Computed properties of Cs2Pb2BrCl5 (I4/mmm)

This crystal was modelled from CsPbBr3 (Pm-3m) by replacing 83.3% of the Br by Cl in an ordered pattern.

How was it computed?
The geometry is from PBEsol (VASP, 450 eV cutoff) under symmetry constraints. Single-point runs followed with the hybrid HSE06@PBE (GPAW). Values from the machine-learned potential PET-MAD-S 1.6+D3(BJ) follow a separate relaxation.

Computing times, on virtual CPUs of a shared server
Method | k-points | One run
PBEsol (VASP) | 4×4×4 | not given
HSE06@PBE (GPAW) | 2×2×2 | 1.9 min on 2 CPUs
PET-MAD-S 1.6+D3(BJ) | n/a | under 1 s on 1 CPU
One run is the wall time to compute the 10-atom cell from scratch, at fixed geometry with those k-points, plus any analysis of its bands, orbitals and charges, which differs between methods.

A machine-learned potential finds that this structure, once disturbed, distorts and gains at least 14 meV per atom. Spin-orbit coupling is left out of the properties listed below, though the crystal holds Pb. The formation energy's elemental references include the Br2 molecule.

Where are the atoms?
Tetragonal, I4/mmm (No. 139), with a = 7.937 Å, c = 11.505 Å
Cl 8f (1/4, 1/4, 1/4), 2b (0, 0, 1/2)
Br 2a (0, 0, 0)
Cs 4c (0, 1/2, 0)
Pb 4e (0, 0, 0.2555)

Pb has 1 Br at 2.94 and 5 Cl at 2.81 Å.

What is known of its stability?
At 0 K, PET-MAD-S 1.6+D3(BJ) finds it unstable, with imaginary vibration at the zone centre (down to 64i cm⁻¹).

What does the calculation predict?
Band gap (eV): PBEsol gives 1.68, HSE06@PBE gives 2.35
Formation energy (eV/atom): PBEsol gives −1.517, PET-MAD-S 1.6+D3(BJ) gives −1.797
Volume per atom (Å³): PBEsol gives 36.24, PET-MAD-S 1.6+D3(BJ) gives 36.77
Bulk modulus (GPa): PET-MAD-S 1.6+D3(BJ) gives 25
Harmonic-mean electron mass (m_e): PBEsol gives 0.225
Harmonic-mean hole mass (m_e): PBEsol gives 0.17

In PBEsol the gap is direct in this ordered cell; the valence edge is mainly Cl p and Pb s; the conduction edge is mainly Pb p.